Relaxed structures: ScPdNiGa

Films of ScPdNiGa with (110) faces were cut to different thicknesses. Each has the bulk's composition, and bare surfaces. The in-plane lattice was held at the bulk's, and all atoms relaxed.

The (110) surface of ScPdNiGa (F-43m), 4.3 Å film, relaxed in r2SCAN:
8
Lattice="6.179 0 0 0 4.3692 0 0 0 15.1718" pbc="T T F"
Sc 3.141 2.185 6.352
Pd 1.349 0 6.563
Ga 6.122 2.185 6.628
Ni 4.835 0 6.809
Ni 1.746 2.185 8.363
Ga 3.032 0 8.544
Pd 4.439 2.185 8.609
Sc 0.052 0 8.819

The (110) surface of ScPdNiGa (F-43m), 4.3 Å film, relaxed in PBEsol:
8
Lattice="6.1429 0 0 0 4.3437 0 0 0 15.1718" pbc="T T F"
Sc 3.115 2.172 6.348
Pd 1.343 0 6.578
Ga 6.091 2.172 6.622
Ni 4.808 0 6.806
Ni 1.736 2.172 8.366
Ga 3.02 0 8.55
Pd 4.414 2.172 8.594
Sc 0.044 0 8.824

The (110) surface of ScPdNiGa (F-43m), 6.5 Å film, relaxed in r2SCAN:
12
Lattice="6.179 0 0 0 4.3692 0 0 0 17.3436" pbc="T T F"
Sc 3.105 2.185 6.374
Pd 1.433 0 6.54
Ga 6.123 2.185 6.509
Ni 4.754 0 6.688
Sc 0.034 0 8.672
Ga 3.076 0 8.672
Ni 1.702 2.185 8.672
Pd 4.523 2.185 8.672
Ni 4.754 0 10.656
Pd 1.433 0 10.804
Ga 6.123 2.185 10.835
Sc 3.105 2.185 10.969

The (110) surface of ScPdNiGa (F-43m), 6.5 Å film, relaxed in PBEsol:
12
Lattice="6.1429 0 0 0 4.3437 0 0 0 17.3436" pbc="T T F"
Sc 3.088 2.172 6.378
Ga 6.098 2.172 6.533
Pd 1.429 0 6.55
Ni 4.718 0 6.698
Sc 0.029 0 8.672
Ga 3.052 0 8.672
Ni 1.691 2.172 8.672
Pd 4.489 2.172 8.672
Ni 4.718 0 10.645
Pd 1.429 0 10.793
Ga 6.098 2.172 10.811
Sc 3.088 2.172 10.965

The (110) surface of ScPdNiGa (F-43m), 8.7 Å film, relaxed in r2SCAN:
16
Lattice="6.179 0 0 0 4.3692 0 0 0 19.5155" pbc="T T F"
Sc 3.113 2.185 6.377
Pd 1.375 0 6.544
Ga 6.138 2.185 6.481
Ni 4.776 0 6.702
Ga 3.059 0 8.546
Ni 1.637 2.185 8.517
Pd 4.608 2.185 8.624
Sc 0.009 0 8.747
Sc 3.099 2.185 10.769
Pd 1.518 0 10.892
Ni 4.726 0 10.999
Ga 6.149 2.185 10.969
Ni 1.687 2.185 12.813
Ga 3.048 0 13.035
Pd 4.465 2.185 12.971
Sc 0.024 0 13.138

The (110) surface of ScPdNiGa (F-43m), 8.7 Å film, relaxed in PBEsol:
16
Lattice="6.1429 0 0 0 4.3437 0 0 0 19.5155" pbc="T T F"
Sc 3.093 2.172 6.389
Ga 6.107 2.172 6.502
Pd 1.378 0 6.564
Ni 4.742 0 6.721
Ni 1.626 2.172 8.536
Ga 3.042 0 8.573
Pd 4.575 2.172 8.625
Sc 0.009 0 8.749
Sc 3.081 2.172 10.767
Pd 1.503 0 10.89
Ga 6.113 2.172 10.942
Ni 4.697 0 10.98
Ni 1.67 2.172 12.795
Ga 3.036 0 13.014
Pd 4.449 2.172 12.951
Sc 0.021 0 13.126

The (110) surface of ScPdNiGa (F-43m), 10.9 Å film, relaxed in r2SCAN:
20
Lattice="6.179 0 0 0 4.3692 0 0 0 21.6873" pbc="T T F"
Sc 3.105 2.185 6.359
Pd 1.39 0 6.548
Ga 6.13 2.185 6.495
Ni 4.77 0 6.697
Ga 3.076 0 8.543
Ni 1.629 2.185 8.58
Pd 4.573 2.185 8.644
Sc 0.013 0 8.744
Pd 1.629 0 10.844
Ni 4.609 0 10.844
Sc 3.095 2.185 10.844
Ga 6.174 2.185 10.844
Sc 0.013 0 12.943
Pd 4.573 2.185 13.044
Ga 3.076 0 13.145
Ni 1.629 2.185 13.107
Ni 4.77 0 14.99
Pd 1.39 0 15.139
Ga 6.13 2.185 15.193
Sc 3.105 2.185 15.328

The (110) surface of ScPdNiGa (F-43m), 10.9 Å film, relaxed in PBEsol:
20
Lattice="6.1429 0 0 0 4.3437 0 0 0 21.6873" pbc="T T F"
Sc 3.086 2.172 6.377
Ga 6.101 2.172 6.521
Pd 1.388 0 6.569
Ni 4.737 0 6.719
Ga 3.055 0 8.568
Ni 1.624 2.172 8.597
Pd 4.543 2.172 8.649
Sc 0.011 0 8.752
Pd 1.611 0 10.844
Ni 4.583 0 10.844
Sc 3.079 2.172 10.844
Ga 6.138 2.172 10.844
Sc 0.011 0 12.936
Pd 4.543 2.172 13.039
Ga 3.055 0 13.119
Ni 1.624 2.172 13.09
Ni 4.737 0 14.968
Pd 1.388 0 15.118
Ga 6.101 2.172 15.166
Sc 3.086 2.172 15.311
